SrNi2Ga2 (P4/nmm)

The starting structure is a calculated one from the Open Quantum Materials Database.

How was it computed?
r2SCAN: meta-GGA DFT (our DFT code), gave the structure
HSE06: hybrid DFT (our DFT code), at the r2SCAN geometry
PBEsol: plane-wave DFT (our DFT code), relaxed for itself
SevenNet-l3i5: machine-learned potential, relaxed for itself

Computing times, on virtual CPUs of a shared AMD EPYC server
Method | k-points | One run
r2SCAN (our DFT code) | 8×8×3 | 54 s on 1 CPU
r2SCAN (GPAW) | 8×8×3 | not given
PBEsol (our DFT code) | 8×8×3 | 27 s on 1 CPU
OFR2 (VASP) | 8×8×3 | not given
r2SCAN (our DFT code, second run) | 8×8×3 | 39 s on 1 CPU
HSE06 (our DFT code) | 8×8×3 | 46 s on 6 CPUs
SevenNet-l3i5 | n/a | under 1 s on 1 CPU
PBEsol+DMFT (w2dynamics) | 8×8×4 | not given
One run is the wall time to compute the 10-atom cell from scratch, at fixed geometry with those k-points, plus any analysis of its bands, orbitals and charges, which differs between methods. DMFT's k-points and times are for primitive cells, which can have fewer atoms, and one run covers its bands and all the iterations of its loop.

The properties listed below are for a state with no moment on Ni. HSE06 tends to make a metal's bands too wide and its moments too large, so a GGA is often nearer to measurement. The density of states is a broadened average over interpolated bands, and can be 20% or more from the value at the Fermi level itself.

Where are the atoms?
The crystal is tetragonal (P4/nmm). Its primitive cell in POSCAR format:
SrNi2Ga2
1.0
4.2527 0 0
0 4.2527 0
0 0 9.7354
Ni Ga Sr
4 4 2
Direct
0 0 0
0.5 0.5 0
0.5 0 0.6266
0 0.5 0.3734
0 0 0.5
0.5 0.5 0.5
0.5 0 0.8844
0 0.5 0.1156
0.5 0 0.2432
0 0.5 0.7568

What is known of its stability?
At 0 K, PBEsol finds no imaginary vibration at the zone centre.

What does the calculation predict?
Property | r2SCAN | HSE06 | PBEsol | SevenNet-l3i5
Formation energy (eV/atom) | −0.386 | n/a | −0.394 | −0.410
Volume per atom (Å³) | 17.61 | n/a | 17.22 | 18.25
Bulk modulus (GPa) | n/a | n/a | 88 | 81
Density of states at E_F (states/eV per atom) | 0.61 | 0.46 | 0.64 | n/a
Shear modulus (GPa) | n/a | n/a | 27 | 17
Debye temperature from elasticity (K) | n/a | n/a | 261 | 210
Highest phonon at Γ (cm⁻¹) | n/a | n/a | 232 | 212

It has no band gap in r2SCAN. It has none in HSE06 either. Dynamical mean-field theory (PBEsol+DMFT in w2dynamics; U = 8.5 eV and J = 0.93 eV on Ni d) describes the paramagnet at 600 K. Such results depend on U and J. The paramagnet is a Fermi liquid. It has a mass enhancement of 1.2 and no large unscreened d moment.